Crystal record: InB4N5 (I-4)

InB4N5 was modelled from AlB4N5 (I-4; itself made from BN by substitution) by replacing Al by In.

How was it computed?
We optimised the atoms and lattice with plane-wave PBEsol in VASP, keeping the symmetry. For comparison we relaxed it with the hybrid HSE06 (VASP) and the machine-learned potential SevenNet-l3i5.

Computing times, on virtual CPUs of a shared Intel Xeon server
Method | k-points | One run
PBEsol (VASP) | 8×8×8 | 2.1 min on 1 CPU
r2SCAN (VASP) | 8×8×8 | 3.3 min on 1 CPU
MS-PBEl (VASP) | 8×8×8 | 4.5 min on 1 CPU
HSE06 (VASP) | 4×4×4 | 14 min on 16 CPUs
RPA@r2SCAN (VASP) | n/a | 49 min on 8 CPUs
SevenNet-l3i5 | n/a | 2 s on 1 CPU
One run is the wall time to compute the 10-atom cell from scratch, at fixed geometry with those k-points, plus any analysis of its bands, orbitals and charges, which differs between methods. Semilocal runs correct the energies, forces and stresses of HSE06 (VASP) for a coarse k-mesh, and a single run's time leaves them out. The RPA's time for a cell covers about twenty starts of its program, on the primitive cell and several k-meshes, which count as one run.

The HSE06 k-mesh is coarse, which can put its gap about 0.1 eV off.

Where are the atoms?
The crystal is tetragonal (I-4). Its primitive cell in POSCAR format:
InB4N5
1.0
-1.9719 -3.0419 -3.0419
-1.9719 3.0419 3.0419
1.9719 3.0419 -3.0419
B N In
4 5 1
Direct
0.9123 0.7014 0.5946
0.2986 0.8932 0.2109
0.6822 0.0877 0.7891
0.1068 0.3178 0.4054
0.3094 0.953 0.8861
0.75 0.25 0.5
0.0669 0.4233 0.1139
0.5767 0.6906 0.6436
0.047 0.9331 0.3564
0.5 0.5 0

What does the calculation predict?
Property | Method and value
Band gap (eV) | PBEsol gives 4.28, HSE06 gives 5.68
Formation energy (eV/atom) | PBEsol gives −0.750, HSE06 gives −0.665, SevenNet-l3i5 gives −0.555
Volume per atom (Å³) | PBEsol gives 7.30, HSE06 gives 7.26, SevenNet-l3i5 gives 7.45
Mean static permittivity | PBEsol gives 10.0
Bulk modulus (GPa) | PBEsol gives 304, SevenNet-l3i5 gives 256

In PBEsol the gap is indirect; the valence edge is mainly N p; the conduction edge is mainly B p and N s. Local-orbital PBEsol in the program SIESTA disagrees on the formation energy, giving −0.961 eV/atom.

What is known of its stability?
At 0 K, PBEsol finds no imaginary vibration at the zone centre. The RPA's numerical error is about 5 meV per atom in a crystal with a clear gap and 15 in one without, or at times three times that, so it doesn't resolve smaller differences. In RPA@r2SCAN (VASP), at the PBEsol geometry and so with some strain energy, this crystal's formation energy from the elements is −0.656 eV/atom.